PbAs2S2Te2 (R-3m)

PbAs2S2Te2 was derived from PbBi2S2Te2 (R-3m) by replacing Bi by As.

Method
Our DFT code relaxed the cell in rVV10, with our DFT code's soft PAW datasets, plane waves to 420 eV, Gaussian smearing of 0.02 eV. That geometry also served for the hybrid HSE06 (VASP).

Computing times, on virtual CPUs of a shared Intel Xeon (Granite Rapids) server
Method | k-points | One run
rVV10 (our DFT code) | 7×7×7 | 98 s on 1 CPU
HSE06 (VASP) | 4×4×4 | not given
One run is the wall time to compute the 7-atom cell from scratch, at fixed geometry with those k-points, plus any analysis of its bands, orbitals and charges, which differs between methods.

Spin-orbit coupling is left out of the properties listed below, though the crystal holds Pb and Te. The formation energy's elemental references include the S8 molecule. The geometry comes from the rVV10 functional, which tends to make lattice constants too large, by up to about 3%.

Structure
The crystal is trigonal (R-3m). Its primitive cell in POSCAR format:
PbAs2S2Te2
1.0
2.0334 3.522 0
-2.0334 3.522 0
0 -2.348 13.1885
S Te Pb As
2 2 1 2
Direct
0.2875 0.2875 0.8624
0.7125 0.7125 0.1376
0.873 0.873 0.619
0.127 0.127 0.381
0 0 0
0.5804 0.5804 0.7412
0.4196 0.4196 0.2588

Te has 3 As at 2.85 Å; Pb has 6 S at 2.97 Å.

Stability
At 0 K, rVV10 finds no imaginary vibration at the zone centre.

Properties
Property | Method and value
Band gap (eV) | rVV10 gives 0.36, HSE06 gives 0.74
Formation energy (eV/atom) | rVV10 gives −0.248
Volume per atom (Å³) | rVV10 gives 26.99
Bulk modulus (GPa) | rVV10 gives 40
Harmonic-mean electron mass (m_e) | rVV10 gives 0.102
Harmonic-mean hole mass (m_e) | rVV10 gives 0.22
Shear modulus (GPa) | rVV10 gives 23
Debye temperature from elasticity (K) | rVV10 gives 219
Highest TO phonon at Γ (cm⁻¹) | rVV10 gives 239

In rVV10 the gap is direct; the valence edge is mainly Te p and S p. Local-orbital LDA in the program SIESTA disagrees on the volume per atom, giving 24.86 Å³.